Relaxed structures from a DFT study of Sr on W's site in WSe2 (P63/mmc)

They can include metastable forms and reference structures, such as a clean host or a free molecule. Learned potentials proposed many of the starting structures, and made any amorphous part.

A periodic cell (Se36SrW17, charge -2, atomic moments summing to 1.7 μB), relaxed in r2SCAN+rVV10:
54
Lattice="9.9001 0 0 4.95 8.5737 0 0 0 13.1509" pbc="T T T"
Se 1.867 0.825 1.517
Se 8.058 0.844 1.527
Se 9.899 4.072 1.519
Se 4.964 0.928 1.558
Se 8.283 6.692 1.58
Se 11.533 6.701 1.564
Se 3.258 3.788 1.674
Se 6.624 3.802 1.66
Se 4.952 6.691 1.657
W 3.407 1.81 3.285
W 6.501 1.844 3.284
Sr 9.912 1.915 3.283
W 4.941 4.758 3.285
W 8.247 4.883 3.286
W 11.523 4.905 3.285
W 6.694 7.558 3.283
W 9.909 7.63 3.285
W 13.105 7.564 3.285
Se 3.258 3.788 4.895
Se 6.624 3.802 4.909
Se 4.953 6.691 4.913
Se 1.867 0.826 5.049
Se 8.06 0.843 5.042
Se 4.965 0.926 5.011
Se 8.282 6.692 4.989
Se 11.534 6.699 5.006
Se 9.898 4.07 5.052
Se 3.299 1.905 8.196
Se 6.599 1.904 8.196
Se 9.899 1.904 8.194
Se 4.948 4.762 8.191
Se 8.246 4.761 8.195
Se 11.549 4.762 8.194
Se 6.596 7.62 8.197
Se 9.898 7.622 8.199
Se 13.199 7.622 8.194
W 1.655 0.957 9.86
W 4.954 0.96 9.861
W 8.255 0.958 9.859
W 3.306 3.816 9.859
W 6.601 3.815 9.86
W 9.905 3.816 9.859
W 4.953 6.669 9.859
W 8.252 6.671 9.859
W 11.557 6.671 9.858
Se 3.298 1.904 11.525
Se 6.601 1.903 11.525
Se 9.899 1.905 11.525
Se 4.948 4.761 11.527
Se 8.247 4.761 11.522
Se 11.55 4.762 11.522
Se 6.597 7.619 11.524
Se 9.899 7.618 11.52
Se 13.199 7.62 11.523

A periodic cell (Se36SrW17), relaxed in r2SCAN+rVV10:
54
Lattice="9.9001 0 0 4.95 8.5737 0 0 0 13.1509" pbc="T T T"
Se 1.888 0.802 1.532
Se 4.969 0.921 1.533
Se 9.892 4.104 1.538
Se 11.528 6.708 1.538
Se 8.05 0.837 1.554
Se 8.304 6.699 1.552
Se 3.224 3.769 1.682
Se 6.634 3.797 1.668
Se 4.951 6.698 1.663
W 3.441 1.782 3.285
W 6.48 1.829 3.286
Sr 9.932 1.93 3.284
W 4.928 4.748 3.285
W 8.231 4.925 3.291
W 11.521 4.949 3.286
W 6.725 7.527 3.28
W 9.914 7.632 3.286
W 13.081 7.554 3.284
Se 3.226 3.769 4.889
Se 6.629 3.796 4.906
Se 4.954 6.701 4.904
Se 1.89 0.804 5.031
Se 8.052 0.838 5.016
Se 4.969 0.919 5.037
Se 9.889 4.101 5.039
Se 8.299 6.705 5.019
Se 11.53 6.706 5.033
Se 3.299 1.904 8.199
Se 6.598 1.904 8.199
Se 9.899 1.903 8.196
Se 4.946 4.761 8.195
Se 8.245 4.761 8.199
Se 11.549 4.761 8.197
Se 6.596 7.619 8.201
Se 9.899 7.622 8.203
Se 13.198 7.62 8.197
W 1.655 0.957 9.861
W 4.955 0.961 9.86
W 8.255 0.958 9.859
W 3.305 3.815 9.859
W 6.601 3.815 9.86
W 9.905 3.815 9.857
W 4.953 6.67 9.857
W 8.252 6.672 9.858
W 11.558 6.671 9.858
Se 3.298 1.904 11.52
Se 6.599 1.903 11.52
Se 9.898 1.905 11.521
Se 4.946 4.761 11.522
Se 8.247 4.761 11.516
Se 11.549 4.762 11.518
Se 6.596 7.617 11.519
Se 9.9 7.619 11.515
Se 13.198 7.62 11.519

A periodic cell (Se36SrW17, atomic moments summing to 1.7 μB), relaxed in r2SCAN+rVV10:
54
Lattice="9.9001 0 0 4.95 8.5737 0 0 0 13.1509" pbc="T T T"
Se 1.902 0.795 1.52
Se 7.999 0.805 1.514
Se 9.89 4.107 1.523
Se 4.952 0.926 1.603
Se 8.289 6.689 1.582
Se 11.522 6.683 1.597
Se 3.29 3.804 1.675
Se 6.63 3.794 1.678
Se 4.95 6.707 1.677
Sr 9.895 1.897 3.182
W 3.374 1.844 3.303
W 6.504 1.838 3.311
W 4.962 4.771 3.307
W 8.252 4.892 3.306
W 11.533 4.859 3.301
W 6.717 7.554 3.301
W 9.895 7.616 3.305
W 13.087 7.567 3.302
Se 3.285 3.805 4.929
Se 6.632 3.796 4.937
Se 4.952 6.709 4.934
Se 1.827 0.838 5.022
Se 4.944 0.927 5.012
Se 8.076 0.85 5.024
Se 9.89 4.02 5.021
Se 8.282 6.689 5.03
Se 11.526 6.678 5.014
Se 3.299 1.903 8.2
Se 6.599 1.901 8.2
Se 9.9 1.903 8.199
Se 4.948 4.761 8.197
Se 8.25 4.761 8.197
Se 11.548 4.76 8.197
Se 6.599 7.621 8.201
Se 9.898 7.62 8.203
Se 13.199 7.622 8.198
W 1.656 0.958 9.863
W 4.955 0.96 9.86
W 8.256 0.957 9.86
W 3.306 3.816 9.859
W 6.604 3.816 9.857
W 9.906 3.817 9.859
W 4.955 6.673 9.858
W 8.253 6.671 9.858
W 11.556 6.671 9.858
Se 3.298 1.906 11.522
Se 6.599 1.906 11.52
Se 9.897 1.906 11.523
Se 4.948 4.763 11.519
Se 8.247 4.762 11.517
Se 11.549 4.764 11.519
Se 6.598 7.619 11.519
Se 9.898 7.619 11.516
Se 13.198 7.619 11.518

A periodic cell (Se36SrW17, charge -1, atomic moments summing to 0.9 μB), relaxed in r2SCAN+rVV10:
54
Lattice="9.9001 0 0 4.95 8.5737 0 0 0 13.1509" pbc="T T T"
Se 1.865 0.815 1.525
Se 8.049 0.837 1.539
Se 9.887 4.071 1.529
Se 4.951 0.934 1.575
Se 8.29 6.692 1.552
Se 11.529 6.684 1.575
Se 3.272 3.797 1.667
Se 6.63 3.8 1.656
Se 4.954 6.701 1.652
W 3.39 1.826 3.284
W 6.507 1.849 3.285
Sr 9.915 1.915 3.283
W 4.96 4.771 3.285
W 8.239 4.921 3.287
W 11.524 4.886 3.285
W 6.725 7.533 3.282
W 9.895 7.62 3.285
W 13.106 7.565 3.284
Se 3.273 3.797 4.903
Se 6.629 3.799 4.915
Se 4.955 6.702 4.916
Se 1.866 0.815 5.04
Se 8.05 0.837 5.029
Se 4.952 0.932 4.995
Se 9.887 4.069 5.043
Se 8.288 6.695 5.017
Se 11.531 6.684 4.995
Se 3.3 1.906 8.197
Se 6.598 1.905 8.197
Se 9.9 1.904 8.192
Se 4.948 4.762 8.192
Se 8.246 4.762 8.197
Se 11.55 4.762 8.195
Se 6.597 7.62 8.199
Se 9.899 7.623 8.199
Se 13.2 7.62 8.196
W 1.654 0.957 9.861
W 4.953 0.959 9.86
W 8.254 0.957 9.86
W 3.305 3.815 9.859
W 6.6 3.815 9.86
W 9.904 3.814 9.858
W 4.952 6.668 9.859
W 8.251 6.671 9.859
W 11.556 6.67 9.859
Se 3.299 1.906 11.524
Se 6.599 1.905 11.523
Se 9.899 1.905 11.526
Se 4.948 4.761 11.527
Se 8.247 4.761 11.52
Se 11.551 4.762 11.522
Se 6.597 7.618 11.521
Se 9.901 7.62 11.519
Se 13.2 7.619 11.521

A periodic cell (Se36SrW17, charge -1, atomic moments summing to 2.5 μB), relaxed in r2SCAN+rVV10:
54
Lattice="9.9001 0 0 4.95 8.5737 0 0 0 13.1509" pbc="T T T"
Se 1.859 0.831 1.522
Se 8.05 0.839 1.517
Se 9.898 4.063 1.525
Se 4.958 0.93 1.575
Se 8.282 6.691 1.579
Se 11.531 6.694 1.575
Se 3.278 3.8 1.662
Se 6.628 3.801 1.658
Se 4.953 6.7 1.659
W 3.383 1.832 3.285
W 6.509 1.84 3.284
Sr 9.895 1.903 3.284
W 4.95 4.763 3.285
W 8.26 4.876 3.285
W 11.528 4.873 3.285
W 6.702 7.573 3.284
W 9.905 7.625 3.285
W 13.098 7.574 3.286
Se 3.279 3.8 4.908
Se 6.627 3.8 4.911
Se 4.954 6.699 4.911
Se 1.86 0.829 5.045
Se 4.96 0.928 4.994
Se 9.898 4.059 5.046
Se 8.282 6.69 4.991
Se 11.532 6.691 4.995
Se 8.052 0.837 5.052
Se 3.299 1.904 8.198
Se 6.599 1.904 8.198
Se 9.899 1.904 8.195
Se 4.948 4.762 8.194
Se 8.247 4.761 8.197
Se 11.549 4.761 8.196
Se 6.597 7.62 8.199
Se 9.898 7.62 8.201
Se 13.2 7.621 8.196
W 1.656 0.958 9.86
W 4.955 0.96 9.86
W 8.256 0.958 9.859
W 3.306 3.816 9.859
W 6.602 3.815 9.859
W 9.905 3.816 9.858
W 4.954 6.67 9.859
W 8.252 6.672 9.859
W 11.557 6.672 9.859
Se 3.298 1.905 11.523
Se 6.6 1.904 11.522
Se 9.899 1.905 11.523
Se 4.948 4.762 11.524
Se 8.248 4.761 11.52
Se 11.549 4.763 11.52
Se 6.597 7.619 11.521
Se 9.898 7.619 11.518
Se 13.199 7.621 11.52

A periodic cell (Se36SrW17, charge -4), relaxed in r2SCAN+rVV10:
54
Lattice="9.9001 0 0 4.95 8.5737 0 0 0 13.1509" pbc="T T T"
Se 1.844 0.847 1.513
Se 8.062 0.848 1.5
Se 9.903 4.039 1.514
Se 4.962 0.936 1.569
Se 6.617 3.81 1.649
Se 8.271 6.687 1.601
Se 11.541 6.696 1.576
Se 3.279 3.801 1.667
Se 4.957 6.688 1.657
W 3.386 1.828 3.285
W 6.508 1.858 3.28
Sr 9.887 1.896 3.285
W 4.951 4.765 3.284
W 8.262 4.851 3.281
W 11.524 4.875 3.284
W 6.677 7.585 3.289
W 9.909 7.63 3.284
W 13.119 7.565 3.289
Se 3.279 3.8 4.902
Se 6.621 3.809 4.91
Se 4.956 6.683 4.923
Se 4.965 0.936 4.998
Se 8.273 6.684 4.969
Se 11.54 6.692 4.995
Se 1.846 0.845 5.059
Se 8.063 0.845 5.069
Se 9.905 4.037 5.054
Se 3.3 1.904 8.19
Se 6.601 1.902 8.19
Se 9.9 1.907 8.191
Se 4.95 4.763 8.18
Se 8.245 4.761 8.191
Se 11.551 4.763 8.188
Se 6.595 7.617 8.19
Se 9.899 7.621 8.192
Se 13.199 7.625 8.184
W 1.658 0.955 9.858
W 4.955 0.96 9.86
W 8.255 0.958 9.859
W 3.31 3.817 9.859
W 6.597 3.812 9.859
W 9.905 3.82 9.861
W 4.95 6.667 9.86
W 8.251 6.671 9.859
W 11.558 6.671 9.858
Se 3.3 1.904 11.532
Se 6.603 1.902 11.535
Se 9.901 1.905 11.528
Se 4.951 4.762 11.538
Se 8.243 4.761 11.527
Se 11.551 4.764 11.528
Se 6.596 7.619 11.528
Se 9.9 7.62 11.527
Se 13.199 7.623 11.528

A periodic cell (Se36SrW17, charge -3, atomic moments summing to 0.8 μB), relaxed in r2SCAN+rVV10:
54
Lattice="9.9001 0 0 4.95 8.5737 0 0 0 13.1509" pbc="T T T"
Se 1.849 0.835 1.51
Se 8.055 0.845 1.524
Se 9.895 4.048 1.515
Se 4.948 0.939 1.58
Se 8.276 6.69 1.581
Se 11.536 6.683 1.587
Se 3.288 3.806 1.665
Se 6.625 3.808 1.651
Se 4.957 6.693 1.653
W 3.373 1.845 3.285
W 6.509 1.858 3.282
Sr 9.907 1.905 3.285
W 4.964 4.772 3.284
W 8.253 4.878 3.284
W 11.532 4.855 3.284
W 6.693 7.563 3.286
W 9.896 7.624 3.284
W 13.121 7.566 3.287
Se 3.288 3.806 4.904
Se 6.627 3.807 4.913
Se 4.958 6.69 4.922
Se 8.056 0.841 5.045
Se 4.95 0.938 4.989
Se 8.277 6.689 4.989
Se 11.536 6.68 4.982
Se 1.85 0.833 5.06
Se 9.896 4.046 5.054
Se 3.299 1.904 8.193
Se 6.599 1.904 8.194
Se 9.9 1.906 8.193
Se 4.949 4.763 8.187
Se 8.246 4.762 8.193
Se 11.549 4.762 8.19
Se 6.596 7.618 8.193
Se 9.897 7.622 8.196
Se 13.199 7.624 8.19
W 1.657 0.956 9.859
W 4.954 0.961 9.861
W 8.255 0.958 9.859
W 3.307 3.815 9.859
W 6.6 3.815 9.859
W 9.905 3.819 9.86
W 4.954 6.669 9.859
W 8.25 6.67 9.86
W 11.558 6.67 9.857
Se 3.298 1.904 11.53
Se 6.601 1.902 11.529
Se 9.9 1.905 11.526
Se 4.95 4.761 11.531
Se 8.245 4.761 11.525
Se 11.55 4.763 11.526
Se 6.597 7.619 11.527
Se 9.9 7.618 11.523
Se 13.199 7.621 11.524

A periodic cell (Se76SrW37, charge -2, atomic moments summing to 1.7 μB), relaxed in r2SCAN+rVV10:
114
Lattice="-11.5501 -8.5737 0 -13.2001 5.7158 0 -6.6001 0 -13.1509" pbc="T T T"
Se -18.168 -4.464 -11.612
Se -29.443 -2.07 -11.62
Se -26.298 -1.964 -11.556
Se -16.505 -1.793 -11.557
Se -8.496 0.807 -11.593
Se -24.714 -4.791 -11.532
Se -21.427 -4.788 -11.498
Se -14.936 -4.813 -11.471
Se -13.254 -1.952 -11.534
Se -10.001 -1.979 -11.54
Se -23.073 -1.918 -11.529
Se -19.832 -1.8 -11.537
Se -24.8 0.913 -11.532
Se -14.862 0.947 -11.542
Se -11.649 0.904 -11.539
Se -21.484 0.986 -11.533
Se -18.178 1 -11.529
Se -16.429 3.743 -11.549
Se -19.82 3.852 -11.494
W -14.704 -6.794 -9.863
Sr -18.125 -6.665 -9.863
W -26.349 -3.85 -9.863
W -13.247 -3.85 -9.863
W -23.078 -3.827 -9.863
W -19.837 -3.666 -9.863
W -16.541 -3.624 -9.863
W -24.72 -0.986 -9.863
W -11.628 -1 -9.863
W -8.393 -1.035 -9.864
W -21.467 -0.898 -9.863
W -18.161 -0.887 -9.863
W -14.864 -0.932 -9.863
W -10.033 1.836 -9.863
W -23.17 1.866 -9.863
W -19.835 1.939 -9.863
W -16.485 1.887 -9.863
W -13.239 1.879 -9.863
W -18.034 4.656 -9.863
Se -14.936 -4.813 -8.254
Se -21.426 -4.788 -8.229
Se -11.6 -4.803 -8.194
Se -26.297 -1.964 -8.17
Se -13.253 -1.951 -8.193
Se -10 -1.979 -8.187
Se -23.072 -1.918 -8.197
Se -19.831 -1.8 -8.189
Se -16.505 -1.793 -8.168
Se -14.862 0.947 -8.184
Se -11.648 0.904 -8.187
Se -21.484 0.987 -8.192
Se -18.178 1 -8.197
Se -16.428 3.744 -8.177
Se -13.164 3.783 -8.194
Se -19.82 3.852 -8.233
Se -16.243 -7.787 -8.106
Se -18.167 -4.465 -8.115
Se -8.495 0.808 -8.134
Se -18.149 -6.668 -4.966
Se -14.845 -6.667 -4.952
Se -23.1 -3.808 -4.95
Se -19.805 -3.809 -4.955
Se -16.496 -3.809 -4.956
Se -18.15 -0.952 -4.953
Se -14.848 -0.952 -4.95
Se -11.55 -0.953 -4.953
Se -8.249 -0.957 -4.956
Se -4.95 -0.956 -4.954
Se -19.8 1.906 -4.954
Se -16.5 1.906 -4.951
Se -13.201 1.907 -4.952
Se -9.903 1.909 -4.956
Se -11.549 -6.668 -4.941
Se -13.199 -3.813 -4.95
Se -9.903 -3.812 -4.948
Se -21.453 -0.953 -4.949
Se -14.85 4.766 -4.948
W -13.2 -7.62 -3.279
W -21.451 -4.762 -3.287
W -18.149 -4.762 -3.297
W -14.85 -4.762 -3.287
W -11.55 -4.762 -3.278
W -8.249 -4.763 -3.288
W -23.099 -1.906 -3.278
W -19.8 -1.905 -3.288
W -16.499 -1.906 -3.289
W -13.199 -1.906 -3.287
W -9.899 -1.905 -3.288
W -6.599 -1.906 -3.288
W -18.151 0.954 -3.288
W -14.849 0.954 -3.287
W -11.551 0.954 -3.289
W -8.249 0.953 -3.298
W -4.949 0.953 -3.295
W -16.5 3.811 -3.286
W -13.199 3.811 -3.287
Se -14.855 -6.667 -1.622
Se -11.549 -6.668 -1.609
Se -23.101 -3.814 -1.619
Se -19.798 -3.812 -1.626
Se -16.502 -3.812 -1.624
Se -13.203 -3.809 -1.619
Se -9.896 -3.808 -1.62
Se -6.601 -3.811 -1.622
Se -18.148 -0.953 -1.625
Se -14.85 -0.952 -1.624
Se -11.549 -0.951 -1.624
Se -21.446 -0.95 -1.619
Se -8.249 -0.949 -1.628
Se -4.95 -0.95 -1.624
Se -16.501 1.905 -1.623
Se -13.199 1.906 -1.621
Se -9.898 1.903 -1.628
Se -6.601 1.906 -1.633
Se -14.85 4.76 -1.619

A periodic cell (Se76SrW37), relaxed in r2SCAN+rVV10:
114
Lattice="-11.5501 -8.5737 0 -13.2001 5.7158 0 -6.6001 0 -13.1509" pbc="T T T"
Se -18.155 -4.439 -11.59
Se -29.403 -2.103 -11.591
Se -26.256 -1.99 -11.562
Se -19.817 -1.789 -11.55
Se -16.485 -1.783 -11.572
Se -8.485 0.79 -11.576
Se -16.396 3.714 -11.552
Se -24.689 -4.808 -11.538
Se -21.395 -4.804 -11.495
Se -14.943 -4.84 -11.467
Se -13.238 -1.977 -11.537
Se -9.99 -2.001 -11.536
Se -23.053 -1.934 -11.529
Se -24.791 0.899 -11.538
Se -14.839 0.928 -11.54
Se -11.643 0.881 -11.549
Se -21.473 0.975 -11.538
Se -18.166 0.989 -11.532
Se -19.796 3.835 -11.501
W -14.66 -6.834 -9.863
Sr -18.098 -6.663 -9.865
W -26.322 -3.87 -9.863
W -13.236 -3.871 -9.863
W -23.056 -3.847 -9.863
W -19.823 -3.64 -9.863
W -16.526 -3.594 -9.862
W -8.371 -1.05 -9.863
W -24.703 -0.996 -9.863
W -14.844 -0.959 -9.863
W -11.617 -1.014 -9.863
W -21.45 -0.909 -9.863
W -18.143 -0.897 -9.863
W -23.156 1.843 -9.863
W -10.027 1.799 -9.863
W -19.823 1.927 -9.863
W -16.471 1.866 -9.863
W -13.213 1.871 -9.863
W -18.009 4.623 -9.863
Se -14.942 -4.84 -8.258
Se -21.395 -4.804 -8.232
Se -11.591 -4.818 -8.189
Se -26.257 -1.989 -8.164
Se -13.238 -1.977 -8.189
Se -9.99 -2.001 -8.191
Se -23.053 -1.934 -8.197
Se -19.818 -1.79 -8.175
Se -16.485 -1.782 -8.153
Se -8.485 0.79 -8.152
Se -14.839 0.929 -8.186
Se -11.643 0.882 -8.177
Se -21.473 0.975 -8.188
Se -18.166 0.99 -8.194
Se -16.396 3.715 -8.174
Se -19.797 3.835 -8.226
Se -13.139 3.766 -8.188
Se -16.203 -7.819 -8.137
Se -18.155 -4.44 -8.136
Se -18.148 -6.668 -4.967
Se -14.842 -6.669 -4.951
Se -19.804 -3.806 -4.955
Se -16.495 -3.808 -4.956
Se -18.151 -0.952 -4.952
Se -14.848 -0.951 -4.95
Se -11.551 -0.953 -4.953
Se -8.251 -0.957 -4.957
Se -4.949 -0.957 -4.953
Se -19.802 1.905 -4.953
Se -13.202 1.908 -4.951
Se -9.905 1.907 -4.958
Se -11.548 -6.668 -4.938
Se -23.1 -3.807 -4.949
Se -13.199 -3.814 -4.949
Se -9.904 -3.813 -4.947
Se -21.454 -0.952 -4.947
Se -16.501 1.905 -4.95
Se -14.85 4.766 -4.946
W -13.2 -7.621 -3.278
W -21.451 -4.763 -3.29
W -18.149 -4.762 -3.298
W -14.85 -4.763 -3.287
W -11.551 -4.762 -3.277
W -8.25 -4.762 -3.286
W -23.098 -1.906 -3.277
W -19.8 -1.905 -3.288
W -16.499 -1.905 -3.289
W -13.2 -1.906 -3.288
W -9.9 -1.905 -3.289
W -6.601 -1.906 -3.289
W -18.152 0.953 -3.288
W -14.85 0.954 -3.287
W -11.551 0.953 -3.29
W -8.25 0.953 -3.3
W -4.949 0.953 -3.296
W -16.5 3.81 -3.286
W -13.2 3.811 -3.286
Se -14.857 -6.668 -1.622
Se -11.549 -6.668 -1.608
Se -23.098 -3.816 -1.621
Se -19.797 -3.813 -1.629
Se -16.502 -3.812 -1.627
Se -13.205 -3.807 -1.62
Se -9.897 -3.806 -1.62
Se -6.602 -3.81 -1.623
Se -21.444 -0.95 -1.62
Se -18.148 -0.953 -1.626
Se -14.851 -0.952 -1.625
Se -11.55 -0.951 -1.626
Se -4.951 -0.95 -1.626
Se -8.249 -0.948 -1.63
Se -16.502 1.905 -1.624
Se -13.2 1.906 -1.623
Se -9.897 1.903 -1.63
Se -6.601 1.906 -1.637
Se -14.851 4.759 -1.619

A periodic cell (Se76SrW37, charge -1, atomic moments summing to 0.9 μB), relaxed in r2SCAN+rVV10:
114
Lattice="-11.5501 -8.5737 0 -13.2001 5.7158 0 -6.6001 0 -13.1509" pbc="T T T"
Se -18.164 -4.474 -11.594
Se -29.417 -2.086 -11.604
Se -26.279 -1.974 -11.553
Se -16.498 -1.805 -11.554
Se -8.513 0.787 -11.591
Se -16.405 3.723 -11.552
Se -24.7 -4.799 -11.536
Se -21.411 -4.801 -11.495
Se -14.916 -4.821 -11.481
Se -13.249 -1.964 -11.536
Se -10.007 -1.999 -11.548
Se -23.059 -1.927 -11.534
Se -19.825 -1.8 -11.543
Se -24.789 0.902 -11.536
Se -14.855 0.933 -11.544
Se -11.655 0.888 -11.545
Se -21.473 0.983 -11.537
Se -18.173 0.992 -11.534
Se -19.808 3.86 -11.485
W -14.685 -6.788 -9.863
Sr -18.128 -6.692 -9.864
W -26.334 -3.863 -9.863
W -13.235 -3.859 -9.863
W -23.066 -3.834 -9.863
W -19.818 -3.661 -9.863
W -16.521 -3.647 -9.863
W -24.702 -0.994 -9.864
W -11.623 -1.013 -9.863
W -8.414 -1.048 -9.863
W -21.459 -0.902 -9.863
W -18.157 -0.892 -9.863
W -14.855 -0.944 -9.863
W -10.044 1.816 -9.863
W -23.158 1.855 -9.863
W -19.823 1.931 -9.863
W -16.481 1.869 -9.863
W -13.234 1.875 -9.863
W -17.996 4.651 -9.863
Se -21.411 -4.801 -8.231
Se -14.916 -4.821 -8.245
Se -11.589 -4.814 -8.191
Se -26.279 -1.973 -8.173
Se -13.249 -1.964 -8.19
Se -10.007 -1.999 -8.179
Se -23.059 -1.927 -8.193
Se -19.826 -1.799 -8.183
Se -16.499 -1.805 -8.172
Se -14.855 0.933 -8.182
Se -11.655 0.888 -8.181
Se -21.473 0.983 -8.19
Se -18.173 0.992 -8.192
Se -16.405 3.723 -8.174
Se -13.15 3.775 -8.191
Se -19.808 3.86 -8.241
Se -16.217 -7.802 -8.123
Se -18.164 -4.475 -8.133
Se -8.512 0.787 -8.136
Se -18.148 -6.668 -4.967
Se -14.842 -6.667 -4.951
Se -19.804 -3.807 -4.956
Se -16.495 -3.808 -4.956
Se -18.15 -0.952 -4.953
Se -14.848 -0.952 -4.951
Se -11.55 -0.953 -4.952
Se -8.25 -0.957 -4.957
Se -4.949 -0.957 -4.954
Se -19.801 1.906 -4.953
Se -16.5 1.905 -4.95
Se -13.201 1.908 -4.951
Se -9.904 1.908 -4.957
Se -11.548 -6.668 -4.94
Se -23.1 -3.806 -4.95
Se -13.198 -3.813 -4.949
Se -9.903 -3.813 -4.947
Se -21.453 -0.952 -4.948
Se -14.849 4.767 -4.948
W -13.2 -7.621 -3.278
W -21.451 -4.763 -3.289
W -18.149 -4.761 -3.298
W -14.85 -4.762 -3.287
W -11.55 -4.762 -3.277
W -8.249 -4.762 -3.286
W -23.099 -1.905 -3.277
W -19.8 -1.904 -3.288
W -16.499 -1.905 -3.289
W -13.2 -1.905 -3.287
W -9.899 -1.905 -3.288
W -6.6 -1.906 -3.288
W -18.151 0.953 -3.288
W -14.85 0.954 -3.287
W -11.551 0.954 -3.289
W -8.25 0.953 -3.299
W -4.949 0.953 -3.296
W -16.5 3.811 -3.287
W -13.2 3.811 -3.286
Se -14.856 -6.667 -1.622
Se -11.549 -6.668 -1.608
Se -23.099 -3.815 -1.62
Se -19.797 -3.812 -1.627
Se -16.502 -3.811 -1.626
Se -13.204 -3.808 -1.619
Se -9.896 -3.806 -1.619
Se -6.6 -3.81 -1.622
Se -18.148 -0.953 -1.625
Se -14.851 -0.952 -1.624
Se -11.549 -0.951 -1.624
Se -21.445 -0.95 -1.619
Se -8.248 -0.948 -1.629
Se -4.951 -0.949 -1.626
Se -16.501 1.905 -1.624
Se -13.199 1.907 -1.622
Se -9.897 1.903 -1.629
Se -6.601 1.907 -1.635
Se -14.851 4.76 -1.619

A periodic cell (Se76SrW37, charge -4), relaxed in r2SCAN+rVV10:
114
Lattice="-11.5501 -8.5737 0 -13.2001 5.7158 0 -6.6001 0 -13.1509" pbc="T T T"
Se -18.152 -4.484 -11.626
Se -29.465 -2.038 -11.622
Se -8.487 0.814 -11.625
Se -24.706 -4.778 -11.531
Se -21.407 -4.782 -11.491
Se -14.894 -4.79 -11.487
Se -9.98 -1.961 -11.544
Se -26.313 -1.943 -11.543
Se -23.061 -1.911 -11.528
Se -13.237 -1.936 -11.532
Se -19.812 -1.807 -11.542
Se -16.495 -1.816 -11.549
Se -24.778 0.923 -11.528
Se -11.628 0.914 -11.545
Se -21.466 0.992 -11.53
Se -18.158 1 -11.529
Se -14.849 0.954 -11.54
Se -16.427 3.766 -11.545
Se -19.804 3.859 -11.49
Sr -18.155 -6.664 -9.862
W -14.721 -6.734 -9.862
W -26.346 -3.838 -9.863
W -23.065 -3.819 -9.863
W -13.226 -3.835 -9.862
W -19.812 -3.666 -9.863
W -16.491 -3.661 -9.863
W -24.709 -0.983 -9.863
W -11.606 -0.985 -9.863
W -8.372 -1.038 -9.864
W -21.446 -0.896 -9.863
W -18.149 -0.891 -9.863
W -14.858 -0.924 -9.863
W -10.029 1.846 -9.864
W -23.152 1.886 -9.863
W -19.811 1.941 -9.863
W -16.471 1.9 -9.863
W -13.222 1.886 -9.863
W -18.034 4.685 -9.863
Se -21.407 -4.782 -8.236
Se -14.894 -4.79 -8.237
Se -11.577 -4.793 -8.197
Se -9.98 -1.96 -8.182
Se -26.312 -1.943 -8.182
Se -23.061 -1.911 -8.197
Se -13.237 -1.935 -8.194
Se -19.811 -1.808 -8.184
Se -16.495 -1.815 -8.177
Se -11.627 0.915 -8.182
Se -21.465 0.993 -8.196
Se -18.158 1 -8.198
Se -14.849 0.954 -8.186
Se -16.427 3.765 -8.181
Se -13.155 3.796 -8.195
Se -19.804 3.859 -8.237
Se -16.266 -7.755 -8.103
Se -18.15 -4.483 -8.1
Se -8.488 0.814 -8.099
Se -18.149 -6.668 -4.968
Se -14.846 -6.668 -4.956
Se -23.1 -3.807 -4.952
Se -19.806 -3.81 -4.957
Se -16.497 -3.81 -4.96
Se -13.198 -3.812 -4.953
Se -18.152 -0.953 -4.954
Se -14.848 -0.952 -4.952
Se -11.549 -0.955 -4.956
Se -8.248 -0.958 -4.958
Se -4.95 -0.954 -4.959
Se -19.801 1.905 -4.955
Se -16.5 1.906 -4.952
Se -13.2 1.907 -4.954
Se -9.901 1.91 -4.959
Se -14.85 4.767 -4.952
Se -11.549 -6.668 -4.943
Se -9.903 -3.813 -4.949
Se -21.453 -0.954 -4.949
W -13.201 -7.62 -3.28
W -21.453 -4.761 -3.284
W -18.149 -4.76 -3.297
W -14.851 -4.762 -3.288
W -11.55 -4.763 -3.278
W -8.249 -4.763 -3.287
W -23.099 -1.906 -3.277
W -19.802 -1.905 -3.286
W -16.5 -1.908 -3.29
W -13.198 -1.907 -3.286
W -9.899 -1.906 -3.288
W -6.597 -1.906 -3.287
W -18.151 0.954 -3.287
W -14.848 0.955 -3.287
W -11.55 0.952 -3.291
W -8.249 0.951 -3.298
W -4.949 0.953 -3.295
W -16.5 3.812 -3.288
W -13.199 3.81 -3.288
Se -14.855 -6.667 -1.62
Se -11.551 -6.669 -1.607
Se -23.102 -3.813 -1.614
Se -19.798 -3.812 -1.623
Se -16.502 -3.812 -1.622
Se -13.204 -3.81 -1.616
Se -9.897 -3.809 -1.617
Se -6.6 -3.811 -1.619
Se -21.447 -0.951 -1.615
Se -18.148 -0.953 -1.624
Se -14.851 -0.952 -1.624
Se -11.549 -0.951 -1.621
Se -8.248 -0.95 -1.626
Se -4.949 -0.949 -1.621
Se -16.499 1.906 -1.623
Se -13.198 1.905 -1.619
Se -9.897 1.902 -1.627
Se -6.6 1.907 -1.632
Se -14.85 4.761 -1.618
